Relaxed structures: Ta2TiSi3C6

In Ta2TiSi3C6, every Ti atom was replaced by Zr, Nb or Hf. Each began in the structure of Ta2TiSi3C6, and the atoms and the lattice relaxed within its symmetry.

Ta2TiSi3C6 (P3m1), relaxed in optB86b-vdW (VASP):
{"group": "P3m1", "cell": {"a": 3.211, "c": 16.306}, "sites": [["C", "1a", 0, 0, 0.2235], ["C", "1a", 0, 0, 0.5283], ["C", "1b", "1/3", "2/3", 0.3761], ["C", "1b", "1/3", "2/3", 0.8842], ["C", "1c", "2/3", "1/3", 0.035], ["C", "1c", "2/3", "1/3", 0.7027], ["Si", "1a", 0, 0, 0.342], ["Si", "1b", "1/3", "2/3", 0.0024], ["Si", "1b", "1/3", "2/3", 0.4962], ["Ta", "1c", "2/3", "1/3", 0.169], ["Ta", "1c", "2/3", "1/3", 0.8286], ["Ti", "1a", 0, 0, 0.6583]]}

Ta2TiSi3C6 (P3m1), relaxed in r2SCAN-L (VASP):
{"group": "P3m1", "cell": {"a": 3.209, "c": 16.291}, "sites": [["C", "1a", 0, 0, 0.2239], ["C", "1a", 0, 0, 0.5281], ["C", "1b", "1/3", "2/3", 0.3761], ["C", "1b", "1/3", "2/3", 0.8845], ["C", "1c", "2/3", "1/3", 0.0348], ["C", "1c", "2/3", "1/3", 0.7026], ["Si", "1a", 0, 0, 0.3418], ["Si", "1b", "1/3", "2/3", 0.0022], ["Si", "1b", "1/3", "2/3", 0.4958], ["Ta", "1c", "2/3", "1/3", 0.1692], ["Ta", "1c", "2/3", "1/3", 0.8287], ["Ti", "1a", 0, 0, 0.6584]]}

Ta2TiSi3C6 (P3m1), relaxed in HSE12s (our DFT code):
{"group": "P3m1", "cell": {"a": 3.202, "c": 16.133}, "sites": [["C", "1a", 0, 0, 0.2229], ["C", "1a", 0, 0, 0.5287], ["C", "1b", "1/3", "2/3", 0.3761], ["C", "1b", "1/3", "2/3", 0.883], ["C", "1c", "2/3", "1/3", 0.0343], ["C", "1c", "2/3", "1/3", 0.7024], ["Si", "1a", 0, 0, 0.3425], ["Si", "1b", "1/3", "2/3", 0.0019], ["Si", "1b", "1/3", "2/3", 0.4962], ["Ta", "1c", "2/3", "1/3", 0.1695], ["Ta", "1c", "2/3", "1/3", 0.8292], ["Ti", "1a", 0, 0, 0.6594]]}

Ta2ZrSi3C6 (P3m1), relaxed in PBEsol (our DFT code):
{"group": "P3m1", "cell": {"a": 3.229, "c": 16.533}, "sites": [["C", "1a", 0, 0, 0.2202], ["C", "1a", 0, 0, 0.5191], ["C", "1b", "1/3", "2/3", 0.3699], ["C", "1b", "1/3", "2/3", 0.8902], ["C", "1c", "2/3", "1/3", 0.0379], ["C", "1c", "2/3", "1/3", 0.7154], ["Si", "1a", 0, 0, 0.337], ["Si", "1b", "1/3", "2/3", 0.0059], ["Si", "1b", "1/3", "2/3", 0.4876], ["Ta", "1c", "2/3", "1/3", 0.1687], ["Ta", "1c", "2/3", "1/3", 0.8373], ["Zr", "1a", 0, 0, 0.6571]]}

Ta2ZrSi3C6 (P3m1), relaxed in optB86b-vdW (VASP):
{"group": "P3m1", "cell": {"a": 3.244, "c": 16.645}, "sites": [["C", "1a", 0, 0, 0.2206], ["C", "1a", 0, 0, 0.5191], ["C", "1b", "1/3", "2/3", 0.37], ["C", "1b", "1/3", "2/3", 0.8904], ["C", "1c", "2/3", "1/3", 0.0379], ["C", "1c", "2/3", "1/3", 0.7152], ["Si", "1a", 0, 0, 0.3369], ["Si", "1b", "1/3", "2/3", 0.0058], ["Si", "1b", "1/3", "2/3", 0.4875], ["Ta", "1c", "2/3", "1/3", 0.1687], ["Ta", "1c", "2/3", "1/3", 0.8371], ["Zr", "1a", 0, 0, 0.6569]]}

Ta2ZrSi3C6 (P3m1), relaxed in r2SCAN-L (VASP):
{"group": "P3m1", "cell": {"a": 3.244, "c": 16.626}, "sites": [["C", "1a", 0, 0, 0.2209], ["C", "1a", 0, 0, 0.5188], ["C", "1b", "1/3", "2/3", 0.3699], ["C", "1b", "1/3", "2/3", 0.8907], ["C", "1c", "2/3", "1/3", 0.0377], ["C", "1c", "2/3", "1/3", 0.7154], ["Si", "1a", 0, 0, 0.3367], ["Si", "1b", "1/3", "2/3", 0.0056], ["Si", "1b", "1/3", "2/3", 0.4871], ["Ta", "1c", "2/3", "1/3", 0.1689], ["Ta", "1c", "2/3", "1/3", 0.8374], ["Zr", "1a", 0, 0, 0.6571]]}

Ta2ZrSi3C6 (P3m1), relaxed in r2SCAN+D3(BJ) (our DFT code):
{"group": "P3m1", "cell": {"a": 3.233, "c": 16.51}, "sites": [["C", "1a", 0, 0, 0.2203], ["C", "1a", 0, 0, 0.5189], ["C", "1b", "1/3", "2/3", 0.3697], ["C", "1b", "1/3", "2/3", 0.8904], ["C", "1c", "2/3", "1/3", 0.0374], ["C", "1c", "2/3", "1/3", 0.7158], ["Si", "1a", 0, 0, 0.3366], ["Si", "1b", "1/3", "2/3", 0.0059], ["Si", "1b", "1/3", "2/3", 0.4871], ["Ta", "1c", "2/3", "1/3", 0.1687], ["Ta", "1c", "2/3", "1/3", 0.838], ["Zr", "1a", 0, 0, 0.6575]]}

Ta2ZrSi3C6 (P3m1), relaxed in HSE06 (our DFT code):
{"group": "P3m1", "cell": {"a": 3.242, "c": 16.504}, "sites": [["C", "1a", 0, 0, 0.22], ["C", "1a", 0, 0, 0.5194], ["C", "1b", "1/3", "2/3", 0.3699], ["C", "1b", "1/3", "2/3", 0.8894], ["C", "1c", "2/3", "1/3", 0.0372], ["C", "1c", "2/3", "1/3", 0.7153], ["Si", "1a", 0, 0, 0.3371], ["Si", "1b", "1/3", "2/3", 0.0055], ["Si", "1b", "1/3", "2/3", 0.4874], ["Ta", "1c", "2/3", "1/3", 0.1691], ["Ta", "1c", "2/3", "1/3", 0.8377], ["Zr", "1a", 0, 0, 0.6582]]}

Ta2ZrSi3C6 (P3m1), relaxed in HSE12s (our DFT code):
{"group": "P3m1", "cell": {"a": 3.238, "c": 16.469}, "sites": [["C", "1a", 0, 0, 0.22], ["C", "1a", 0, 0, 0.5193], ["C", "1b", "1/3", "2/3", 0.3699], ["C", "1b", "1/3", "2/3", 0.8894], ["C", "1c", "2/3", "1/3", 0.0372], ["C", "1c", "2/3", "1/3", 0.7153], ["Si", "1a", 0, 0, 0.3371], ["Si", "1b", "1/3", "2/3", 0.0054], ["Si", "1b", "1/3", "2/3", 0.4873], ["Ta", "1c", "2/3", "1/3", 0.1691], ["Ta", "1c", "2/3", "1/3", 0.8378], ["Zr", "1a", 0, 0, 0.6584]]}

Ta2NbSi3C6 (P3m1), relaxed in r2SCAN (our DFT code):
{"group": "P3m1", "cell": {"a": 3.216, "c": 16.437}, "sites": [["C", "1a", 0, 0, 0.2224], ["C", "1a", 0, 0, 0.5238], ["C", "1b", "1/3", "2/3", 0.3734], ["C", "1b", "1/3", "2/3", 0.8876], ["C", "1c", "2/3", "1/3", 0.0364], ["C", "1c", "2/3", "1/3", 0.708], ["Nb", "1a", 0, 0, 0.6568], ["Si", "1a", 0, 0, 0.3387], ["Si", "1b", "1/3", "2/3", 0.0048], ["Si", "1b", "1/3", "2/3", 0.4912], ["Ta", "1c", "2/3", "1/3", 0.1691], ["Ta", "1c", "2/3", "1/3", 0.8338]]}

Ta2NbSi3C6 (P3m1), relaxed in PBEsol (our DFT code):
{"group": "P3m1", "cell": {"a": 3.201, "c": 16.419}, "sites": [["C", "1a", 0, 0, 0.2225], ["C", "1a", 0, 0, 0.5238], ["C", "1b", "1/3", "2/3", 0.3735], ["C", "1b", "1/3", "2/3", 0.8878], ["C", "1c", "2/3", "1/3", 0.0372], ["C", "1c", "2/3", "1/3", 0.7078], ["Nb", "1a", 0, 0, 0.6559], ["Si", "1a", 0, 0, 0.3393], ["Si", "1b", "1/3", "2/3", 0.0049], ["Si", "1b", "1/3", "2/3", 0.4915], ["Ta", "1c", "2/3", "1/3", 0.169], ["Ta", "1c", "2/3", "1/3", 0.8331]]}

Ta2NbSi3C6 (P3m1), relaxed in optB86b-vdW (VASP):
{"group": "P3m1", "cell": {"a": 3.215, "c": 16.558}, "sites": [["C", "1a", 0, 0, 0.2226], ["C", "1a", 0, 0, 0.5229], ["C", "1b", "1/3", "2/3", 0.373], ["C", "1b", "1/3", "2/3", 0.8885], ["C", "1c", "2/3", "1/3", 0.0373], ["C", "1c", "2/3", "1/3", 0.7092], ["Nb", "1a", 0, 0, 0.6554], ["Si", "1a", 0, 0, 0.3388], ["Si", "1b", "1/3", "2/3", 0.005], ["Si", "1b", "1/3", "2/3", 0.4907], ["Ta", "1c", "2/3", "1/3", 0.169], ["Ta", "1c", "2/3", "1/3", 0.8337]]}

Ta2NbSi3C6 (P3m1), relaxed in r2SCAN-L (VASP):
{"group": "P3m1", "cell": {"a": 3.214, "c": 16.512}, "sites": [["C", "1a", 0, 0, 0.2233], ["C", "1a", 0, 0, 0.5235], ["C", "1b", "1/3", "2/3", 0.3735], ["C", "1b", "1/3", "2/3", 0.8883], ["C", "1c", "2/3", "1/3", 0.0368], ["C", "1c", "2/3", "1/3", 0.7077], ["Nb", "1a", 0, 0, 0.6561], ["Si", "1a", 0, 0, 0.3389], ["Si", "1b", "1/3", "2/3", 0.0048], ["Si", "1b", "1/3", "2/3", 0.4909], ["Ta", "1c", "2/3", "1/3", 0.1692], ["Ta", "1c", "2/3", "1/3", 0.8332]]}

Ta2NbSi3C6 (P3m1), relaxed in r2SCAN+D3(BJ) (our DFT code):
{"group": "P3m1", "cell": {"a": 3.205, "c": 16.387}, "sites": [["C", "1a", 0, 0, 0.2225], ["C", "1a", 0, 0, 0.5235], ["C", "1b", "1/3", "2/3", 0.3734], ["C", "1b", "1/3", "2/3", 0.8879], ["C", "1c", "2/3", "1/3", 0.0364], ["C", "1c", "2/3", "1/3", 0.7082], ["Nb", "1a", 0, 0, 0.6564], ["Si", "1a", 0, 0, 0.3389], ["Si", "1b", "1/3", "2/3", 0.005], ["Si", "1b", "1/3", "2/3", 0.4911], ["Ta", "1c", "2/3", "1/3", 0.169], ["Ta", "1c", "2/3", "1/3", 0.8338]]}

Ta2NbSi3C6 (P3m1), relaxed in HSE06 (our DFT code):
{"group": "P3m1", "cell": {"a": 3.211, "c": 16.377}, "sites": [["C", "1a", 0, 0, 0.2226], ["C", "1a", 0, 0, 0.5245], ["C", "1b", "1/3", "2/3", 0.374], ["C", "1b", "1/3", "2/3", 0.8868], ["C", "1c", "2/3", "1/3", 0.036], ["C", "1c", "2/3", "1/3", 0.707], ["Nb", "1a", 0, 0, 0.6572], ["Si", "1a", 0, 0, 0.3393], ["Si", "1b", "1/3", "2/3", 0.0048], ["Si", "1b", "1/3", "2/3", 0.4916], ["Ta", "1c", "2/3", "1/3", 0.1694], ["Ta", "1c", "2/3", "1/3", 0.8331]]}

Ta2NbSi3C6 (P3m1), relaxed in HSE12s (our DFT code):
{"group": "P3m1", "cell": {"a": 3.207, "c": 16.34}, "sites": [["C", "1a", 0, 0, 0.2226], ["C", "1a", 0, 0, 0.5245], ["C", "1b", "1/3", "2/3", 0.374], ["C", "1b", "1/3", "2/3", 0.8868], ["C", "1c", "2/3", "1/3", 0.036], ["C", "1c", "2/3", "1/3", 0.7067], ["Nb", "1a", 0, 0, 0.6574], ["Si", "1a", 0, 0, 0.3394], ["Si", "1b", "1/3", "2/3", 0.0046], ["Si", "1b", "1/3", "2/3", 0.4915], ["Ta", "1c", "2/3", "1/3", 0.1695], ["Ta", "1c", "2/3", "1/3", 0.8332]]}

Ta2HfSi3C6 (P3m1), relaxed in r2SCAN (our DFT code):
{"group": "P3m1", "cell": {"a": 3.243, "c": 16.473}, "sites": [["C", "1a", 0, 0, 0.2205], ["C", "1a", 0, 0, 0.5213], ["C", "1b", "1/3", "2/3", 0.371], ["C", "1b", "1/3", "2/3", 0.8887], ["C", "1c", "2/3", "1/3", 0.0366], ["C", "1c", "2/3", "1/3", 0.7133], ["Hf", "1a", 0, 0, 0.6583], ["Si", "1a", 0, 0, 0.3373], ["Si", "1b", "1/3", "2/3", 0.005], ["Si", "1b", "1/3", "2/3", 0.4889], ["Ta", "1c", "2/3", "1/3", 0.1688], ["Ta", "1c", "2/3", "1/3", 0.8366]]}

Ta2HfSi3C6 (P3m1), relaxed in PBEsol (our DFT code):
{"group": "P3m1", "cell": {"a": 3.23, "c": 16.45}, "sites": [["C", "1a", 0, 0, 0.2206], ["C", "1a", 0, 0, 0.5211], ["C", "1b", "1/3", "2/3", 0.371], ["C", "1b", "1/3", "2/3", 0.8888], ["C", "1c", "2/3", "1/3", 0.0371], ["C", "1c", "2/3", "1/3", 0.7131], ["Hf", "1a", 0, 0, 0.6575], ["Si", "1a", 0, 0, 0.3378], ["Si", "1b", "1/3", "2/3", 0.0052], ["Si", "1b", "1/3", "2/3", 0.4892], ["Ta", "1c", "2/3", "1/3", 0.1687], ["Ta", "1c", "2/3", "1/3", 0.8361]]}

Ta2HfSi3C6 (P3m1), relaxed in optB86b-vdW (VASP):
{"group": "P3m1", "cell": {"a": 3.244, "c": 16.56}, "sites": [["C", "1a", 0, 0, 0.2209], ["C", "1a", 0, 0, 0.5211], ["C", "1b", "1/3", "2/3", 0.3711], ["C", "1b", "1/3", "2/3", 0.889], ["C", "1c", "2/3", "1/3", 0.0371], ["C", "1c", "2/3", "1/3", 0.713], ["Hf", "1a", 0, 0, 0.6574], ["Si", "1a", 0, 0, 0.3377], ["Si", "1b", "1/3", "2/3", 0.0051], ["Si", "1b", "1/3", "2/3", 0.4891], ["Ta", "1c", "2/3", "1/3", 0.1688], ["Ta", "1c", "2/3", "1/3", 0.8359]]}

Ta2HfSi3C6 (P3m1), relaxed in r2SCAN-L (VASP):
{"group": "P3m1", "cell": {"a": 3.244, "c": 16.536}, "sites": [["C", "1a", 0, 0, 0.2213], ["C", "1a", 0, 0, 0.5211], ["C", "1b", "1/3", "2/3", 0.3712], ["C", "1b", "1/3", "2/3", 0.8892], ["C", "1c", "2/3", "1/3", 0.0368], ["C", "1c", "2/3", "1/3", 0.7129], ["Hf", "1a", 0, 0, 0.6575], ["Si", "1a", 0, 0, 0.3375], ["Si", "1b", "1/3", "2/3", 0.0049], ["Si", "1b", "1/3", "2/3", 0.4888], ["Ta", "1c", "2/3", "1/3", 0.1689], ["Ta", "1c", "2/3", "1/3", 0.836]]}

Ta2HfSi3C6 (P3m1), relaxed in r2SCAN+D3(BJ) (our DFT code):
{"group": "P3m1", "cell": {"a": 3.233, "c": 16.422}, "sites": [["C", "1a", 0, 0, 0.2206], ["C", "1a", 0, 0, 0.5211], ["C", "1b", "1/3", "2/3", 0.371], ["C", "1b", "1/3", "2/3", 0.8889], ["C", "1c", "2/3", "1/3", 0.0365], ["C", "1c", "2/3", "1/3", 0.7132], ["Hf", "1a", 0, 0, 0.658], ["Si", "1a", 0, 0, 0.3374], ["Si", "1b", "1/3", "2/3", 0.0052], ["Si", "1b", "1/3", "2/3", 0.4889], ["Ta", "1c", "2/3", "1/3", 0.1688], ["Ta", "1c", "2/3", "1/3", 0.8366]]}

Ta2HfSi3C6 (P3m1), relaxed in HSE06 (our DFT code):
{"group": "P3m1", "cell": {"a": 3.243, "c": 16.434}, "sites": [["C", "1a", 0, 0, 0.2202], ["C", "1a", 0, 0, 0.521], ["C", "1b", "1/3", "2/3", 0.3708], ["C", "1b", "1/3", "2/3", 0.8882], ["C", "1c", "2/3", "1/3", 0.0365], ["C", "1c", "2/3", "1/3", 0.7136], ["Hf", "1a", 0, 0, 0.6585], ["Si", "1a", 0, 0, 0.3377], ["Si", "1b", "1/3", "2/3", 0.0049], ["Si", "1b", "1/3", "2/3", 0.4887], ["Ta", "1c", "2/3", "1/3", 0.169], ["Ta", "1c", "2/3", "1/3", 0.8369]]}

Ta2HfSi3C6 (P3m1), relaxed in HSE12s (our DFT code):
{"group": "P3m1", "cell": {"a": 3.239, "c": 16.405}, "sites": [["C", "1a", 0, 0, 0.2203], ["C", "1a", 0, 0, 0.5209], ["C", "1b", "1/3", "2/3", 0.3707], ["C", "1b", "1/3", "2/3", 0.8883], ["C", "1c", "2/3", "1/3", 0.0365], ["C", "1c", "2/3", "1/3", 0.7137], ["Hf", "1a", 0, 0, 0.6586], ["Si", "1a", 0, 0, 0.3377], ["Si", "1b", "1/3", "2/3", 0.0049], ["Si", "1b", "1/3", "2/3", 0.4885], ["Ta", "1c", "2/3", "1/3", 0.1691], ["Ta", "1c", "2/3", "1/3", 0.8371]]}
